Pb7S2Se2Te3 (R-3m)

The starting structure is that of PbTe (Fm-3m), with 2/7 of the Te replaced by Se and 2/7 of the Te replaced by S in one ordered arrangement.

Method
r2SCAN: meta-GGA DFT (VASP), gave the structure
HSE06: hybrid DFT (VASP), at the r2SCAN geometry
PBEsol: plane-wave DFT (VASP), relaxed for itself
MACE-MPA-0: machine-learned potential, relaxed for itself

Computing times, on virtual CPUs of a shared AMD EPYC server
Method | k-points | One run
r2SCAN (VASP) | 6×6×6 | 2.7 min on 12 CPUs
PBEsol (VASP) | 6×6×6 | 2.8 min on 6 CPUs
mBEEF (VASP) | 6×6×6 | 4.7 min on 8 CPUs
HSE06 (VASP) | 4×4×4 | 55 min on 16 CPUs
MACE-MPA-0 | n/a | under 1 s on 1 CPU
One run is the wall time to compute the 14-atom cell from scratch, at fixed geometry with those k-points, plus any analysis of its bands, orbitals and charges, which differs between methods.

Spin-orbit coupling is left out of the properties listed below, though the crystal holds Pb and Te. The formation energy's elemental references include the S8 molecule.

Properties
Property | Method and value
Band gap (eV) | r2SCAN gives 0.81, HSE06 gives 0.94, PBEsol gives 0.35
Formation energy (eV/atom) | r2SCAN gives −0.591, PBEsol gives −0.460, MACE-MPA-0 gives −0.492
Volume per atom (Å³) | r2SCAN gives 30.79, PBEsol gives 29.59, MACE-MPA-0 gives 31.50
Bulk modulus (GPa) | MACE-MPA-0 gives 42
Harmonic-mean electron mass (m_e) | PBEsol gives 0.120
Harmonic-mean hole mass (m_e) | r2SCAN gives 0.15, PBEsol gives 0.11

In r2SCAN the gap is nearly direct; the valence edge is mainly Pb s, Te p and Se p; the conduction edge is mainly Pb p.

Stability
At 0 K, MACE-MPA-0 finds a vibration that is very soft or unstable.

Structure
The crystal is trigonal, R-3m (No. 166, hexagonal axes), with a = 4.435 Å, c = 75.923 Å. Its sites are S 6c (0, 0, 0.3548); Se 6c (0, 0, 0.2156); Te 6c (0, 0, 0.0687), 3b (0, 0, 1/2); Pb 6c (0, 0, 0.4281), 6c (0, 0, 0.1406), 6c (0, 0, 0.2907), 3a (0, 0, 0).